Relaxed structures: NbSiC2

In NbSiC2, one Nb atom in 8 was replaced by Sc or Ta. All runs used one cell of 32 atoms, in which the atoms and the lattice relaxed.

NbSiC2 (P63mc), relaxed in LDA (GPAW):
{"group": "P6_3mc", "cell": {"a": 3.162, "c": 10.967}, "sites": [["C", "2a", 0, 0, 0.0138], ["C", "2b", "1/3", "2/3", 0.2391], ["Nb", "2b", "1/3", "2/3", 0.4338], ["Si", "2a", 0, 0, 0.1893]]}

Sc substituting for Nb in NbSiC2 (P63mc), 1 in 8, relaxed in LDA (GPAW):
{"group": "P3m1", "cell": {"a": 6.348, "c": 10.945}, "sites": [["C", "1a", 0, 0, 0.7348], ["C", "1b", "1/3", "2/3", 0.2412], ["C", "1c", "2/3", "1/3", 0.0119], ["C", "1c", "2/3", "1/3", 0.5159], ["C", "3d", 0.0012, 0.5006, 0.7397], ["C", "3d", 0.1657, 0.3314, 0.5125], ["C", "3d", 0.1742, 0.3484, 0.0149], ["C", "3d", 0.3333, 0.1666, 0.2384], ["Nb", "1b", "1/3", "2/3", 0.4349], ["Nb", "3d", 0.0031, 0.5016, 0.935], ["Nb", "3d", 0.3362, 0.1681, 0.4337], ["Sc", "1a", 0, 0, 0.9348], ["Si", "1c", "2/3", "1/3", 0.1892], ["Si", "1c", "2/3", "1/3", 0.6908], ["Si", "3d", 0.1654, 0.3307, 0.6888], ["Si", "3d", 0.1672, 0.3345, 0.1885]]}

Ta substituting for Nb in NbSiC2 (P63mc), 1 in 8, relaxed in LDA (GPAW):
{"group": "P3m1", "cell": {"a": 6.326, "c": 10.965}, "sites": [["C", "1a", 0, 0, 0.7399], ["C", "1b", "1/3", "2/3", 0.2387], ["C", "1c", "2/3", "1/3", 0.0142], ["C", "1c", "2/3", "1/3", 0.5137], ["C", "3d", 0, 0.5, 0.739], ["C", "3d", 0.1667, 0.3335, 0.0134], ["C", "3d", 0.1668, 0.3336, 0.5138], ["C", "3d", 0.3331, 0.1666, 0.2391], ["Nb", "1b", "1/3", "2/3", 0.4337], ["Nb", "3d", 0.3333, 0.1666, 0.434], ["Nb", "3d", 0.5005, 0.0011, 0.9339], ["Si", "1c", "2/3", "1/3", 0.1898], ["Si", "1c", "2/3", "1/3", 0.6894], ["Si", "3d", 0.1667, 0.3334, 0.1892], ["Si", "3d", 0.1668, 0.3336, 0.6891], ["Ta", "1a", 0, 0, 0.9341]]}
